Relaxed structures: TiMoSeTe3

One point defect at a time was put into TiMoSeTe3: Se vacancy; Cu interstitial. The perfect cell has 24 atoms. Its lattice was held, and the atoms relaxed.

TiMoSeTe3 (P-1), relaxed in r2SCAN+rVV10:
{"group": "P-1", "cell": {"a": 3.559, "b": 6.25, "c": 13.525, "alpha": 94.26, "beta": 97.56, "gamma": 90.0}, "sites": [["Mo", "2i", 0.383, 0.9441, 0.766], ["Se", "2i", 0.4411, 0.6427, 0.8821], ["Te", "2i", 0.053, 0.8563, 0.106], ["Te", "2i", 0.1825, 0.8964, 0.3649], ["Te", "2i", 0.3113, 0.6064, 0.6225], ["Ti", "2i", 0.1175, 0.5167, 0.2348]]}

TiMoSeTe3 (P-1), relaxed in rVV10:
{"group": "P-1", "cell": {"a": 3.611, "b": 6.335, "c": 13.623, "alpha": 94.6, "beta": 97.62, "gamma": 90.0}, "sites": [["Mo", "2i", 0.3822, 0.9458, 0.7645], ["Se", "2i", 0.4409, 0.6448, 0.882], ["Te", "2i", 0.0531, 0.8519, 0.1059], ["Te", "2i", 0.1838, 0.8954, 0.3675], ["Te", "2i", 0.31, 0.6057, 0.6201], ["Ti", "2i", 0.1179, 0.5153, 0.2357]]}

A neutral Se vacancy in TiMoSeTe3 (P-1), 24-atom cell, relaxed in r2SCAN+rVV10:
23
Lattice="0 7.1189 0 1.7526 3.5594 -5.9992 -12.5518 -1.7797 -4.7124" pbc="T T T"
Mo -7.816 7.114 -9.497
Te -9.774 1.812 -9.296
Te -9.772 5.296 -9.291
Te -6.22 5.308 -8.283
Te -6.221 8.92 -8.283
Ti -8.521 1.459 -6.892
Ti -8.519 5.649 -6.89
Mo -1.296 5.367 -6.826
Mo -1.305 8.88 -6.815
Se -10.419 -0.006 -6.193
Te -3.679 5.335 -5.453
Te -3.689 1.793 -5.449
Te -7.752 3.554 -5.433
Te -7.005 7.115 -5.21
Se -0.378 5.348 -4.459
Se -0.358 8.898 -4.455
Ti -2.114 7.128 -4.059
Ti -2.102 3.56 -4.047
Mo -9.474 -0.005 -3.793
Te -4.394 0.004 -2.373
Te -4.417 3.564 -2.402
Te -1.069 3.574 -1.427
Te -1.098 7.115 -1.421

A neutral Se vacancy in TiMoSeTe3 (P-1), 24-atom cell, relaxed in rVV10:
23
Lattice="0 7.2227 0 1.7598 3.6113 -6.0861 -12.6262 -1.8057 -4.7872" pbc="T T T"
Mo -7.867 7.218 -9.613
Te -9.857 1.839 -9.424
Te -9.855 5.374 -9.418
Te -6.228 5.384 -8.4
Te -6.229 9.054 -8.401
Ti -8.571 1.463 -7.001
Ti -8.568 5.75 -6.999
Mo -1.305 5.449 -6.933
Mo -1.316 9.004 -6.921
Se -10.501 -0.005 -6.277
Te -3.731 1.821 -5.527
Te -7.848 3.606 -5.538
Te -3.719 5.41 -5.533
Te -7.025 7.22 -5.285
Se -0.368 5.425 -4.529
Se -0.349 9.028 -4.524
Ti -2.111 3.61 -4.105
Ti -2.123 7.232 -4.125
Mo -9.528 -0.004 -3.845
Te -4.431 0.003 -2.416
Te -4.461 3.616 -2.448
Te -1.05 3.627 -1.462
Te -1.084 7.216 -1.456

A neutral Cu interstitial in TiMoSeTe3 (P-1), 24-atom cell, relaxed in r2SCAN+rVV10:
25
Lattice="0 7.1189 0 1.7526 3.5594 -5.9992 -12.5518 -1.7797 -4.7124" pbc="T T T"
Te -9.846 1.79 -9.385
Te -9.84 5.33 -9.383
Te -6.583 5.403 -8.364
Te -6.581 8.836 -8.362
Mo -1.377 5.42 -6.786
Mo -1.378 8.816 -6.785
Ti -8.868 1.809 -6.728
Ti -8.865 5.312 -6.724
Se -10.621 3.562 -6.353
Se -10.572 -0.001 -6.318
Te -3.775 1.777 -5.464
Te -3.774 5.34 -5.465
Te -7.23 7.121 -5.441
Te -7.258 3.559 -5.332
Se -0.446 5.332 -4.444
Se -0.441 8.903 -4.441
Ti -2.171 7.12 -4.093
Mo -9.602 -0.002 -3.975
Mo -9.657 3.563 -4.027
Ti -2.21 3.556 -4.03
Cu -6.754 0.002 -3
Te -4.369 -0.002 -2.351
Te -4.522 3.559 -2.402
Te -1.136 3.557 -1.417
Te -1.217 7.12 -1.401

A neutral Cu interstitial in TiMoSeTe3 (P-1), 24-atom cell, relaxed in rVV10:
25
Lattice="0 7.2227 0 1.7598 3.6113 -6.0861 -12.6262 -1.8057 -4.7872" pbc="T T T"
Te -9.925 1.816 -9.51
Te -9.917 5.409 -9.505
Te -6.614 5.491 -8.476
Te -6.611 8.956 -8.473
Mo -1.39 5.525 -6.888
Mo -1.39 8.917 -6.887
Ti -8.929 1.842 -6.823
Ti -8.925 5.384 -6.817
Se -10.648 -0.001 -6.406
Se -10.707 3.616 -6.447
Te -3.821 1.801 -5.548
Te -3.821 5.419 -5.549
Te -7.259 7.225 -5.532
Te -7.282 3.612 -5.413
Se -0.436 5.404 -4.515
Se -0.431 9.037 -4.511
Ti -2.173 7.223 -4.176
Mo -9.714 3.617 -4.089
Ti -2.232 3.608 -4.087
Mo -9.654 -0.004 -4.026
Cu -6.785 0.002 -3.052
Te -4.583 3.611 -2.455
Te -4.375 -0.002 -2.391
Te -1.114 3.608 -1.46
Te -1.216 7.224 -1.435
